Relaxed structures: Ga4Sb3P

Biaxial strain was applied to Ga4Sb3P in the (001) plane. Positive strain is tensile. Indices refer to the conventional cell of the ordered crystal (P-43m). The atoms and the rest of the lattice relaxed, so that the only stress is the imposed one.

Ga4Sb3P (P-43m), -0.5% biaxial strain in the (001) plane, relaxed in PBEsol (Quantum ESPRESSO):
{"group": "P-42m", "cell": {"a": 5.907, "c": 5.957}, "sites": [["Ga", "4n", 0.2358, 0.2358, 0.2641], ["P", "1c", 0, 0, 0.5], ["Sb", "1b", 0.5, 0.5, 0.5], ["Sb", "2e", 0, 0.5, 0]]}

Ga4Sb3P (P-43m), +0.5% biaxial strain in the (001) plane, relaxed in PBEsol (Quantum ESPRESSO):
{"group": "P-42m", "cell": {"a": 5.966, "c": 5.899}, "sites": [["Ga", "4n", 0.2359, 0.2359, 0.2641], ["P", "1c", 0, 0, 0.5], ["Sb", "1b", 0.5, 0.5, 0.5], ["Sb", "2e", 0, 0.5, 0]]}

Ga4Sb3P (P-43m), +1% biaxial strain in the (001) plane, relaxed in PBEsol (Quantum ESPRESSO):
{"group": "P-42m", "cell": {"a": 5.996, "c": 5.881}, "sites": [["Ga", "4n", 0.236, 0.236, 0.2641], ["P", "1c", 0, 0, 0.5], ["Sb", "1b", 0.5, 0.5, 0.5], ["Sb", "2e", 0, 0.5, 0]]}

Ga4Sb3P (P-43m), +1% biaxial strain in the (001) plane, other dimensions held, relaxed in PBEsol (Quantum ESPRESSO):
{"group": "P-42m", "cell": {"a": 5.996, "c": 5.936}, "sites": [["Ga", "4n", 0.236, 0.236, 0.264], ["P", "1c", 0, 0, 0.5], ["Sb", "1b", 0.5, 0.5, 0.5], ["Sb", "2e", 0, 0.5, 0]]}
